Crystal record: ZrWSi2 (P-6m2)

This crystal was built from ZrWC2 (P-6m2; itself made from NbN by substitution) by replacing C by Si.

Method
We optimised the atoms and lattice with plane-wave PBE in VASP, keeping the symmetry. For comparison we relaxed it with LDA (GPAW).

Computing times, on virtual CPUs of a shared server
Method | k-points | One run
PBE (VASP) | 11×11×6 | not given
LDA (GPAW) | 11×11×6 | 56 s on 2 CPUs
One run is the wall time to compute the 4-atom cell from scratch, at fixed geometry with those k-points, plus any analysis of its bands, orbitals and charges, which differs between methods.

The cell's proportions changed by 30% as it relaxed. PBE: This metal's shear constants change too much with the k-mesh or smearing to give. The plasma energy is the unscreened one, from the bands' slopes on the Fermi surface, which was sampled on a fine grid of its own, and not on the k-mesh. It is not the plasmon's energy, which is shifted by transitions between bands. Among metals that have been measured, Drude fits to optical data mostly come within 10% of such values for simple and noble metals. They are up to about 40% lower for transition metals and their compounds, and lower still for strongly correlated ones. The mean over directions is a root mean square. Spin-orbit coupling can matter with W: in tests on metals with 5d elements, it lowered the plasma energy by 5% typically and 17% at most. The product ρλ of resistivity and mean free path follows from the Fermi surface alone, which was sampled on a fine grid of its own, and not on the k-mesh. It assumes one mean free path λ for all electrons, and gives neither ρ nor λ by itself. The smaller it is, the less resistivity a thin film's or wire's surfaces add. As a guide to real films it is rough: among metals that have been measured, fits to resistivity against thickness match it for some, and are larger for most, at times tenfold. The mean over directions is a harmonic one. Spin-orbit coupling can matter with W: in tests on W and Pt, it raised ρλ by 10 to 25%.

Structure
Hexagonal, P-6m2 (No. 187), with a = 3.920 Å, c = 5.258 Å
Si 2g (0, 0, 0.279)
Zr 1c (1/3, 2/3, 0)
W 1f (2/3, 1/3, 1/2)

Properties
Property | Method and value
Formation energy (eV/atom) | PBE gives −0.211, LDA gives −0.256
Volume per atom (Å³) | PBE gives 17.49, LDA gives 16.67
Drude plasma energy (mean over directions), in eV | PBE gives 4.60
Resistivity times mean free path, ρλ (mean over directions), in 10⁻¹⁶ Ω m² | PBE gives 10.7

It has no band gap in PBE, and the states at the Fermi level are mainly W d and Zr d.

Stability
At 0 K, PBE finds no imaginary vibration at the zone centre.